Crystal record: Ru3Ir2Ti (P-3m1)

Ru3Ir2Ti was built from Ru3Ir2Co (P-3m1; itself made from Ir by substitution) by replacing Co by Ti.

VASP relaxed the cell in PBEsol, with PBE PAW potentials (Ti_sv, Ru_pv, Ir), a 450 eV cutoff, Gaussian smearing of 0.1 eV. A copy was also relaxed with the machine-learned potential SevenNet-l3i5 and PBE (GPAW).

Computing times, on virtual CPUs of a shared server
Method | k-points | One run
PBEsol (VASP) | 15×15×3 | not given
PBE (GPAW) | 15×15×3 | 1.9 min on 4 CPUs
SevenNet-l3i5 | n/a | under 1 s on 1 CPU
One run is the wall time to compute the 6-atom cell from scratch, at fixed geometry with those k-points, plus any analysis of its bands, orbitals and charges, which differs between methods.

A machine-learned potential finds that this structure, once disturbed, distorts and gains at least 55 meV per atom. The density of states is a broadened average over interpolated bands, and can be 20% or more from the value at the Fermi level itself.

data_Ru3Ir2Ti
_symmetry_space_group_name_H-M 'P-3m1'
_symmetry_Int_Tables_number 164
_cell_length_a 2.707
_cell_length_b 2.707
_cell_length_c 13.163
_cell_angle_alpha 90
_cell_angle_beta 90
_cell_angle_gamma 120
loop_
_atom_site_label
_atom_site_fract_x
_atom_site_fract_y
_atom_site_fract_z
Ti1 0 0 0.5
Ru1 0.6667 0.3333 0.3333
Ru2 0 0 0
Ir1 0.3333 0.6667 0.1652

Method | Formation energy (eV/atom) | Volume per atom (Å³) | Bulk modulus (GPa) | Density of states at E_F (states/eV per atom)
PBEsol | −0.031 | 13.92 | n/a | 1.01
SevenNet-l3i5 | −0.123 | 14.31 | 351 | n/a
PBE | n/a | 14.36 | n/a | 1.06

It has no band gap in PBEsol, and the states at the Fermi level are mainly Ru d and Ir d.

At 0 K, SevenNet-l3i5 finds no imaginary vibration at the zone centre.